Relaxed structures: Sc4InB2N7

Biaxial strain was applied to Sc4InB2N7 in the (001) plane. Positive strain is tensile. Indices refer to the conventional cell of the ordered crystal (Cm). The atoms and the rest of the lattice relaxed, so that the only stress is the imposed one.

Sc4InB2N7 (Cm), -1% biaxial strain in the (001) plane, relaxed in PBE (VASP):
{"group": "Cm", "cell": {"a": 13.32, "b": 2.987, "c": 8.435, "beta": 102.37}, "sites": [["B", "2a", 0.2401, 0, 0.9592], ["B", "2a", 0.284, 0.5, 0.1846], ["In", "2a", 0.3579, 0.5, 0.6732], ["N", "2a", 0.0548, 0.5, 0.2034], ["N", "2a", 0.1399, 0, 0.8716], ["N", "2a", 0.2032, 0.5, 0.5536], ["N", "2a", 0.285, 0, 0.2637], ["N", "2a", 0.2883, 0.5, 0.0179], ["N", "2a", 0.4452, 0, 0.8276], ["N", "2a", 0.4953, 0.5, 0.5149], ["Sc", "2a", 0.0155, 0, 0.0042], ["Sc", "2a", 0.0869, 0.5, 0.6963], ["Sc", "2a", 0.1558, 0, 0.3795], ["Sc", "2a", 0.4481, 0, 0.3503]]}

Sc4InB2N7 (Cm), -0.5% biaxial strain in the (001) plane, relaxed in PBE (VASP):
{"group": "Cm", "cell": {"a": 13.387, "b": 3.002, "c": 8.411, "beta": 102.73}, "sites": [["B", "2a", 0.2396, 0, 0.9603], ["B", "2a", 0.2836, 0.5, 0.1863], ["In", "2a", 0.358, 0.5, 0.6722], ["N", "2a", 0.055, 0.5, 0.2026], ["N", "2a", 0.1397, 0, 0.872], ["N", "2a", 0.2031, 0.5, 0.5543], ["N", "2a", 0.2848, 0, 0.2654], ["N", "2a", 0.2879, 0.5, 0.0192], ["N", "2a", 0.4455, 0, 0.8263], ["N", "2a", 0.4958, 0.5, 0.5133], ["Sc", "2a", 0.016, 0, 0.0036], ["Sc", "2a", 0.087, 0.5, 0.696], ["Sc", "2a", 0.1556, 0, 0.38], ["Sc", "2a", 0.4483, 0, 0.3486]]}

Sc4InB2N7 (Cm), +0.5% biaxial strain in the (001) plane, relaxed in PBE (VASP):
{"group": "Cm", "cell": {"a": 13.521, "b": 3.032, "c": 8.365, "beta": 103.55}, "sites": [["B", "2a", 0.2392, 0, 0.963], ["B", "2a", 0.2825, 0.5, 0.1905], ["In", "2a", 0.3581, 0.5, 0.6698], ["N", "2a", 0.0552, 0.5, 0.2007], ["N", "2a", 0.1397, 0, 0.8728], ["N", "2a", 0.2027, 0.5, 0.5559], ["N", "2a", 0.284, 0, 0.2695], ["N", "2a", 0.2876, 0.5, 0.0228], ["N", "2a", 0.4461, 0, 0.8233], ["N", "2a", 0.497, 0.5, 0.5093], ["Sc", "2a", 0.0173, 0, 0.002], ["Sc", "2a", 0.0873, 0.5, 0.6951], ["Sc", "2a", 0.1548, 0, 0.381], ["Sc", "2a", 0.4483, 0, 0.3442]]}

Sc4InB2N7 (Cm), +1% biaxial strain in the (001) plane, relaxed in PBE (VASP):
{"group": "Cm", "cell": {"a": 13.589, "b": 3.047, "c": 8.344, "beta": 104.03}, "sites": [["B", "2a", 0.2391, 0, 0.9648], ["B", "2a", 0.2819, 0.5, 0.1932], ["In", "2a", 0.3581, 0.5, 0.6683], ["N", "2a", 0.0552, 0.5, 0.1995], ["N", "2a", 0.1399, 0, 0.8731], ["N", "2a", 0.2025, 0.5, 0.5567], ["N", "2a", 0.2835, 0, 0.272], ["N", "2a", 0.2876, 0.5, 0.0254], ["N", "2a", 0.4464, 0, 0.8214], ["N", "2a", 0.4977, 0.5, 0.5068], ["Sc", "2a", 0.0181, 0, 0.0011], ["Sc", "2a", 0.0875, 0.5, 0.6945], ["Sc", "2a", 0.1542, 0, 0.3816], ["Sc", "2a", 0.4482, 0, 0.3415]]}

Sc4InB2N7 (Cm), +1% biaxial strain in the (001) plane, other dimensions held, relaxed in PBE (VASP):
{"group": "Cm", "cell": {"a": 13.589, "b": 3.047, "c": 8.392, "beta": 103.25}, "sites": [["B", "2a", 0.2369, 0, 0.9622], ["B", "2a", 0.2836, 0.5, 0.1899], ["In", "2a", 0.3577, 0.5, 0.6722], ["N", "2a", 0.0554, 0.5, 0.2005], ["N", "2a", 0.1384, 0, 0.8715], ["N", "2a", 0.2033, 0.5, 0.5552], ["N", "2a", 0.2848, 0.5, 0.0214], ["N", "2a", 0.2859, 0, 0.2699], ["N", "2a", 0.4458, 0, 0.8236], ["N", "2a", 0.4983, 0.5, 0.5097], ["Sc", "2a", 0.0173, 0, 0.0023], ["Sc", "2a", 0.0871, 0.5, 0.6945], ["Sc", "2a", 0.156, 0, 0.381], ["Sc", "2a", 0.4495, 0, 0.3461]]}
